Sc3In3ZrSe8 (R-3m)

Sc3In3ZrSe8 was modelled from Sc3In3HfSe8 (R-3m) by replacing Hf by Zr.

Method
r2SCAN: meta-GGA DFT (our DFT code), gave the structure
HSE06: hybrid DFT (VASP), at the r2SCAN geometry
PBEsol: plane-wave DFT (our DFT code), relaxed for itself

Computing times, on virtual CPUs of a shared AMD EPYC server
Method | k-points | One run
r2SCAN (our DFT code) | 4×4×4 | 92 s on 1 CPU
r2SCAN (VASP) | 4×4×4 | not given
PBEsol (our DFT code) | 4×4×4 | 58 s on 1 CPU
HSEsol (VASP) | 2×2×2 | not given
HSE06 (VASP) | 2×2×2 | not given
One run is the wall time to compute the 15-atom cell from scratch, at fixed geometry with those k-points, plus any analysis of its bands, orbitals and charges, which differs between methods.

Structure
The crystal is trigonal (R-3m). Its primitive cell in extended XYZ format, in Å:
15
Lattice="3.8862 2.2437 7.6648 -3.8862 2.2437 7.6648 0 -4.4873 7.6648" pbc="T T T"
Sc 0 -2.244 3.832
Sc 1.943 1.122 3.832
Sc -1.943 1.122 3.832
Se 0 0 5.35
Se 0 0 17.644
Se 1.934 -1.117 13.037
Se -1.934 1.117 9.957
Se 0 2.233 13.037
Se 0 -2.233 9.957
Se -1.934 -1.117 13.037
Se 1.934 1.117 9.957
In 0 2.244 7.665
In -1.943 -1.122 7.665
In 1.943 -1.122 7.665
Zr 0 0 11.497

Properties
Property | Method and value
Band gap (eV) | r2SCAN gives 0.14, HSE06 gives 0.47, PBEsol gives 0.00
Formation energy (eV/atom) | r2SCAN gives −1.422, PBEsol gives −1.223
Volume per atom (Å³) | r2SCAN gives 26.73, PBEsol gives 25.29
Bulk modulus (GPa) | PBEsol gives 39
Shear modulus (GPa) | PBEsol gives 28
Debye temperature from elasticity (K) | PBEsol gives 257

The r2SCAN gap is so narrow that the bands may be crossed or inverted. mBJ in the program VASP has no result, as it failed a test of convergence.

Stability
At 0 K, r2SCAN finds no imaginary vibration at the zone centre.